Relaxed structures: TiCo4Al3

Hydrostatic pressure was applied to TiCo4Al3. The atoms and the lattice relaxed at each pressure.

TiCo4Al3 (I4/mmm), spin-polarized, relaxed in r2SCAN (VASP):
{"group": "I4/mmm", "cell": {"a": 4.044, "c": 11.475}, "sites": [["Al", "2b", 0, 0, 0.5], ["Al", "4e", 0, 0, 0.2517], ["Co", "8g", 0, 0.5, 0.1263], ["Ti", "2a", 0, 0, 0]]}

TiCo4Al3 (I4/mmm), spin-polarized, relaxed in PBEsol (GPAW):
{"group": "I4/mmm", "cell": {"a": 4.036, "c": 11.458}, "sites": [["Al", "2b", 0, 0, 0.5], ["Al", "4e", 0, 0, 0.2513], ["Co", "8g", 0, 0.5, 0.1259], ["Ti", "2a", 0, 0, 0]]}

TiCo4Al3 (I4/mmm), at 3 GPa, spin-polarized, relaxed in r2SCAN (VASP):
{"group": "I4/mmm", "cell": {"a": 4.023, "c": 11.42}, "sites": [["Al", "2b", 0, 0, 0.5], ["Al", "4e", 0, 0, 0.2517], ["Co", "8g", 0, 0.5, 0.1263], ["Ti", "2a", 0, 0, 0]]}

TiCo4Al3 (I4/mmm), at 3 GPa, spin-polarized, relaxed in PBEsol (GPAW):
{"group": "I4/mmm", "cell": {"a": 4.017, "c": 11.394}, "sites": [["Al", "2b", 0, 0, 0.5], ["Al", "4e", 0, 0, 0.2513], ["Co", "8g", 0, 0.5, 0.126], ["Ti", "2a", 0, 0, 0]]}

TiCo4Al3 (I4/mmm), at 6 GPa, spin-polarized, relaxed in r2SCAN (VASP):
{"group": "I4/mmm", "cell": {"a": 4.003, "c": 11.367}, "sites": [["Al", "2b", 0, 0, 0.5], ["Al", "4e", 0, 0, 0.2517], ["Co", "8g", 0, 0.5, 0.1263], ["Ti", "2a", 0, 0, 0]]}

TiCo4Al3 (I4/mmm), at 6 GPa, spin-polarized, relaxed in PBEsol (GPAW):
{"group": "I4/mmm", "cell": {"a": 4.001, "c": 11.321}, "sites": [["Al", "2b", 0, 0, 0.5], ["Al", "4e", 0, 0, 0.2514], ["Co", "8g", 0, 0.5, 0.126], ["Ti", "2a", 0, 0, 0]]}

TiCo4Al3 (I4/mmm), at 9 GPa, spin-polarized, relaxed in r2SCAN (VASP):
{"group": "I4/mmm", "cell": {"a": 3.984, "c": 11.318}, "sites": [["Al", "2b", 0, 0, 0.5], ["Al", "4e", 0, 0, 0.2518], ["Co", "8g", 0, 0.5, 0.1264], ["Ti", "2a", 0, 0, 0]]}

TiCo4Al3 (I4/mmm), at 9 GPa, spin-polarized, relaxed in PBEsol (GPAW):
{"group": "I4/mmm", "cell": {"a": 3.984, "c": 11.265}, "sites": [["Al", "2b", 0, 0, 0.5], ["Al", "4e", 0, 0, 0.2515], ["Co", "8g", 0, 0.5, 0.126], ["Ti", "2a", 0, 0, 0]]}

TiCo4Al3 (I4/mmm), at 12 GPa, spin-polarized, relaxed in r2SCAN (VASP):
{"group": "I4/mmm", "cell": {"a": 3.966, "c": 11.273}, "sites": [["Al", "2b", 0, 0, 0.5], ["Al", "4e", 0, 0, 0.2518], ["Co", "8g", 0, 0.5, 0.1264], ["Ti", "2a", 0, 0, 0]]}

TiCo4Al3 (I4/mmm), at 12 GPa, spin-polarized, relaxed in PBEsol (GPAW):
{"group": "I4/mmm", "cell": {"a": 3.968, "c": 11.215}, "sites": [["Al", "2b", 0, 0, 0.5], ["Al", "4e", 0, 0, 0.2515], ["Co", "8g", 0, 0.5, 0.1261], ["Ti", "2a", 0, 0, 0]]}
